Monoclinic SbGaPAs from first principles

This crystal was derived from InGaPAs (Pm; itself made from InGaAs2 by substitution) by replacing In by Sb.

We optimised the atoms and lattice with plane-wave PBE in VASP, keeping the symmetry. For comparison we relaxed it with the machine-learned potential PET-MAD-S 1.6.

Computing times, on virtual CPUs of a shared server
Method | k-points | One run
PBE (VASP) | 6×8×3 | 3.2 min on 4 CPUs
PET-MAD-S 1.6 | n/a | under 1 s on 1 CPU
One run is the wall time to compute the 12-atom cell from scratch, at fixed geometry with those k-points, plus any analysis of its bands, orbitals and charges, which differs between methods.

The cell's proportions changed by 34% as it relaxed. A machine-learned potential finds that this structure, once disturbed, distorts and gains at least 43 meV per atom. The density of states is a broadened average over interpolated bands, and can be 20% or more from the value at the Fermi level itself. The formation energy's elemental references include orthorhombic P.

Formation energy (eV/atom): PBE gives 0.008, PET-MAD-S 1.6 gives −0.033
Volume per atom (Å³): PBE gives 25.79, PET-MAD-S 1.6 gives 24.98
Density of states within 0.4 eV of E_F (states/eV per atom): PBE gives 0.20

It has no band gap in PBE.

At 0 K, PET-MAD-S 1.6 finds almost no stiffness against one strain.

The crystal is monoclinic (Pm). Its primitive cell in fractional coordinates:
a, b, c = 6.454, 4.001, 12.46 Å; α, β, γ = 90°, 74.18°, 90°
P 0.7677 0.5 0.6875
P 0.2119 0 0.1666
P 0.7649 0.5 0.3597
Ga 0.9875 0.5 0.8221
Ga 0.99 0.5 0.4928
Ga 0.007 0.5 0.1721
As 0.207 0 0.8312
As 0.7685 0.5 0.0282
As 0.212 0 0.4978
Sb 0.5147 0 0.9854
Sb 0.5336 0 0.646
Sb 0.535 0 0.3107